Relaxed structures: RhAl8

Films of RhAl8 were cut with (001), (100), (110) or (101) faces. Each has the bulk's composition, and bare surfaces. Indices refer to the conventional cell of the ordered crystal (I4/mmm). On the cubic axes of the simpler crystal in which Al and Rh aren't told apart, (001) is of the type {100}, (100) is of the type {110}, (110) is of the type {100} and (101) is of the type {311}. The in-plane lattice was held at the bulk's, and all atoms relaxed.

The (001) surface of RhAl8 (I4/mmm), 7.9 Å film, relaxed in r2SCAN:
36
Lattice="8.3834 0 0 0 8.3834 0 0 0 18.889" pbc="T T F"
Al 1.432 1.432 6.354
Al 6.952 1.432 6.354
Al 1.432 6.952 6.354
Al 6.952 6.952 6.354
Al 4.192 1.694 6.454
Al 1.694 4.192 6.454
Al 6.69 4.192 6.454
Al 4.192 6.69 6.454
Rh 4.192 4.192 7.051
Rh 0 0 8.17
Al 2.79 0 8.31
Al 5.594 0 8.31
Al 0 2.79 8.31
Al 0 5.594 8.31
Al 2.837 2.837 8.637
Al 5.547 2.837 8.637
Al 2.837 5.547 8.637
Al 5.547 5.547 8.637
Al 1.355 1.355 10.252
Al 7.028 1.355 10.252
Al 1.355 7.028 10.252
Al 7.028 7.028 10.252
Al 4.192 1.402 10.579
Al 1.402 4.192 10.579
Al 6.981 4.192 10.579
Al 4.192 6.981 10.579
Rh 4.192 4.192 10.719
Rh 0 0 11.838
Al 2.498 0 12.435
Al 5.886 0 12.435
Al 0 2.498 12.435
Al 0 5.886 12.435
Al 2.76 2.76 12.535
Al 5.623 2.76 12.535
Al 2.76 5.623 12.535
Al 5.623 5.623 12.535

The (001) surface of RhAl8 (I4/mmm), 7.9 Å film, relaxed in PBEsol:
36
Lattice="8.3946 0 0 0 8.3946 0 0 0 18.889" pbc="T T F"
Al 1.42 1.42 6.328
Al 6.975 1.42 6.328
Al 1.42 6.975 6.328
Al 6.975 6.975 6.328
Al 4.197 1.716 6.421
Al 1.716 4.197 6.421
Al 6.679 4.197 6.421
Al 4.197 6.679 6.421
Rh 4.197 4.197 7.052
Rh 0 0 8.19
Al 2.79 0 8.298
Al 5.605 0 8.298
Al 0 2.79 8.298
Al 0 5.605 8.298
Al 2.843 2.843 8.645
Al 5.552 2.843 8.645
Al 2.843 5.552 8.645
Al 5.552 5.552 8.645
Al 1.354 1.354 10.244
Al 7.04 1.354 10.244
Al 1.354 7.04 10.244
Al 7.04 7.04 10.244
Al 4.197 1.407 10.591
Al 1.407 4.197 10.591
Al 6.987 4.197 10.591
Al 4.197 6.987 10.591
Rh 4.197 4.197 10.699
Rh 0 0 11.837
Al 2.482 0 12.468
Al 5.913 0 12.468
Al 0 2.482 12.468
Al 0 5.913 12.468
Al 2.778 2.778 12.561
Al 5.617 2.778 12.561
Al 2.778 5.617 12.561
Al 5.617 5.617 12.561

The (001) surface of RhAl8 (I4/mmm), 7.9 Å film, relaxed in r2SCAN+SOC:
36
Lattice="8.3829 0 0 0 8.3829 0 0 0 18.889" pbc="T T F"
Al 1.432 1.432 6.353
Al 6.951 1.432 6.353
Al 1.432 6.951 6.353
Al 6.951 6.951 6.353
Al 4.191 1.695 6.453
Al 1.695 4.191 6.453
Al 6.688 4.191 6.453
Al 4.191 6.688 6.453
Rh 4.191 4.191 7.052
Rh 0 0 8.166
Al 2.789 0 8.31
Al 5.594 0 8.31
Al 0 2.789 8.31
Al 0 5.594 8.31
Al 2.836 2.836 8.638
Al 5.547 2.836 8.638
Al 2.836 5.547 8.638
Al 5.547 5.547 8.638
Al 1.355 1.355 10.251
Al 7.028 1.355 10.251
Al 1.355 7.028 10.251
Al 7.028 7.028 10.251
Al 4.191 1.402 10.579
Al 1.402 4.191 10.579
Al 6.981 4.191 10.579
Al 4.191 6.981 10.579
Rh 4.191 4.191 10.723
Rh 0 0 11.837
Al 2.497 0 12.436
Al 5.886 0 12.436
Al 0 2.497 12.436
Al 0 5.886 12.436
Al 2.759 2.759 12.536
Al 5.624 2.759 12.536
Al 2.759 5.624 12.536
Al 5.624 5.624 12.536

The (110) surface of RhAl8 (I4/mmm), 11.9 Å film, relaxed in r2SCAN:
18
Lattice="6.2425 0.0037 0 -1.2286 3.7151 0 0 0 22.8012" pbc="T T F"
Al 0 0 6.34
Al 3.782 1.251 6.461
Al 1.232 2.468 6.461
Al 1.767 0.584 8.387
Al 3.247 3.134 8.387
Rh -0.614 1.858 8.5
Al 0 0 10.342
Al 3.79 1.253 10.358
Al 1.223 2.465 10.358
Al 1.838 0.608 12.444
Al 3.176 3.111 12.444
Al -0.614 1.858 12.459
Rh 0 0 14.301
Al 3.861 1.277 14.414
Al 1.153 2.442 14.414
Al 1.847 0.611 16.34
Al 3.167 3.108 16.34
Al -0.614 1.858 16.462

The (110) surface of RhAl8 (I4/mmm), 11.9 Å film, relaxed in PBEsol:
18
Lattice="6.252 0 0 -1.2327 3.7275 0 0 0 22.8012" pbc="T T F"
Al 0 0 6.296
Al 3.797 1.256 6.44
Al 1.222 2.472 6.44
Al 1.751 0.579 8.363
Al 3.268 3.148 8.363
Rh -0.616 1.864 8.506
Al 0 0 10.336
Al 3.797 1.256 10.343
Al 1.222 2.472 10.343
Al 1.838 0.608 12.459
Al -0.616 1.864 12.465
Al 3.181 3.12 12.459
Rh 0 0 14.296
Al 3.884 1.285 14.438
Al 1.135 2.443 14.438
Al 1.839 0.608 16.362
Al 3.181 3.119 16.362
Al -0.616 1.864 16.505

The (110) surface of RhAl8 (I4/mmm), 11.9 Å film, relaxed in r2SCAN+SOC:
18
Lattice="6.2422 0.0035 0 -1.2287 3.7153 0 0 0 22.8012" pbc="T T F"
Al 0 0 6.339
Al 3.781 1.251 6.462
Al 1.232 2.468 6.462
Al 1.767 0.584 8.387
Al 3.246 3.134 8.387
Rh -0.614 1.858 8.5
Al 0 0 10.342
Al 3.79 1.253 10.357
Al 1.223 2.465 10.357
Al 1.838 0.608 12.444
Al 3.176 3.111 12.444
Al -0.614 1.858 12.46
Rh 0 0 14.302
Al 3.861 1.277 14.415
Al 1.153 2.442 14.415
Al 1.846 0.611 16.339
Al 3.167 3.108 16.339
Al -0.614 1.858 16.462

The (101) surface of RhAl8 (I4/mmm), 10.7 Å film, relaxed in r2SCAN:
27
Lattice="6.2425 0.0011 0 -0.6143 6.2122 0 0 0 22.5306" pbc="T T F"
Al 1.251 0.708 6.596
Al 3.396 2.579 6.59
Al 5.047 4.899 6.596
Al 0.647 3.087 7.641
Al 2.62 5.265 7.641
Rh 5.159 0.983 7.888
Al 2.672 1.431 8.946
Al 4.467 3.413 8.946
Al 0.08 5.583 8.941
Al 0.023 1.814 10.076
Al 1.997 3.846 10.069
Al 3.825 6.012 10.076
Al 1.954 0.214 11.265
Rh 3.781 2.231 11.265
Al 5.608 4.247 11.265
Al 5.565 0.615 12.461
Al 1.298 2.646 12.454
Al 3.123 4.661 12.454
Al 3.096 1.048 13.585
Al 4.891 3.03 13.585
Al 0.626 5.089 13.589
Rh 2.404 3.478 14.642
Al 0.673 1.373 14.89
Al 4.328 5.408 14.89
Al 4.166 1.882 15.94
Al 0.069 3.752 15.935
Al 1.902 5.775 15.935

The (101) surface of RhAl8 (I4/mmm), 10.7 Å film, relaxed in PBEsol:
27
Lattice="6.252 0 0 -0.6163 6.2216 0 0 0 22.5306" pbc="T T F"
Al 1.257 0.706 6.585
Al 3.477 2.514 6.562
Al 5.057 4.901 6.585
Al 0.647 3.086 7.617
Al 2.628 5.274 7.617
Rh 5.181 0.97 7.88
Al 2.681 1.433 8.94
Al 4.474 3.412 8.94
Al 0.084 5.587 8.945
Al 0.018 1.816 10.073
Al 2.006 3.846 10.067
Al 3.83 6.025 10.073
Al 1.966 0.223 11.265
Rh 3.787 2.233 11.265
Al 5.607 4.243 11.265
Al 5.567 0.62 12.463
Al 1.304 2.65 12.457
Al 3.127 4.663 12.457
Al 3.099 1.054 13.591
Al 4.892 3.034 13.591
Al 0.621 5.101 13.586
Rh 2.392 3.496 14.651
Al 0.675 1.38 14.914
Al 4.329 5.414 14.914
Al 0.064 3.76 15.945
Al 1.9 5.787 15.945
Al 4.097 1.952 15.969

The (101) surface of RhAl8 (I4/mmm), 10.7 Å film, relaxed in r2SCAN+SOC:
27
Lattice="6.2422 0.001 0 -0.6143 6.2119 0 0 0 22.5306" pbc="T T F"
Al 1.25 0.708 6.596
Al 3.395 2.58 6.589
Al 5.046 4.899 6.596
Al 0.646 3.087 7.641
Al 2.619 5.265 7.641
Rh 5.157 0.984 7.888
Al 2.671 1.432 8.946
Al 4.467 3.414 8.946
Al 0.079 5.584 8.941
Al 0.022 1.814 10.076
Al 1.997 3.846 10.069
Al 3.825 6.012 10.076
Al 1.954 0.214 11.265
Rh 3.781 2.23 11.265
Al 5.608 4.247 11.265
Al 5.565 0.614 12.462
Al 1.298 2.645 12.454
Al 3.123 4.661 12.454
Al 3.096 1.047 13.585
Al 4.891 3.029 13.585
Al 0.626 5.088 13.589
Rh 2.405 3.477 14.642
Al 0.674 1.372 14.89
Al 4.328 5.407 14.89
Al 4.167 1.881 15.941
Al 0.07 3.751 15.935
Al 1.902 5.774 15.935
